NbRuRhCu (P4mm)

This crystal was modelled from NbRuRhAl (P4mm; itself made from RuAl by substitution) by replacing Al by Cu.

We optimised the atoms and lattice with plane-wave r2SCAN, keeping the symmetry. For comparison we relaxed it with PBEsol.

Computing times, on virtual CPUs of a shared Intel Xeon (Granite Rapids) server
Method | k-points | One run
r2SCAN | 14×14×6 | 2.4 min on 1 CPU
PBEsol | 14×14×6 | 88 s on 1 CPU
r2SCAN+D3(BJ) | 14×14×6 | 2 min on 2 CPUs
One run is the wall time to compute the 4-atom cell from scratch, at fixed geometry with those k-points, plus any analysis of its bands, orbitals and charges, which differs between methods.

The plasma energy is the unscreened one, from the bands' slopes on the Fermi surface, which was sampled on a fine grid of its own, and not on the k-mesh. It is not the plasmon's energy, which is shifted by transitions between bands. Among metals that have been measured, Drude fits to optical data mostly come within 10% of such values for simple and noble metals. They are up to about 40% lower for transition metals and their compounds, and lower still for strongly correlated ones. The mean over directions is a root mean square. The product ρλ of resistivity and mean free path follows from the Fermi surface alone, which was sampled on a fine grid of its own, and not on the k-mesh. It assumes one mean free path λ for all electrons, and gives neither ρ nor λ by itself. The smaller it is, the less resistivity a thin film's or wire's surfaces add. As a guide to real films it is rough: among metals that have been measured, fits to resistivity against thickness match it for some, and are larger for most, at times tenfold. The mean over directions is a harmonic one, and can be far from the value in any one direction: here the values in the basal plane and along c differ by a factor of up to 1.8.

The crystal is tetragonal (P4mm). Its primitive cell in extended XYZ format, in Å:
4
Lattice="3.1632 0 0 0 3.1632 0 0 0 5.6842" pbc="T T T"
Cu 0 0 0.002
Nb 0 0 2.868
Ru 1.582 1.582 4.316
Rh 1.582 1.582 1.34

Method | Formation energy (eV/atom) | Volume per atom (Å³) | Drude plasma energy (mean over directions), in eV | Resistivity times mean free path, ρλ (mean over directions), in 10⁻¹⁶ Ω m²
r2SCAN | −0.256 | 14.22 | 4.12 | 14.8
PBEsol | −0.200 | 13.99 | 4.02 | 14.8

It has no band gap in r2SCAN, and the states at the Fermi level are mainly Ru d and Rh d.

At 0 K, the machine-learned potential PET-OMat-S finds no imaginary vibration in a supercell of 16 atoms.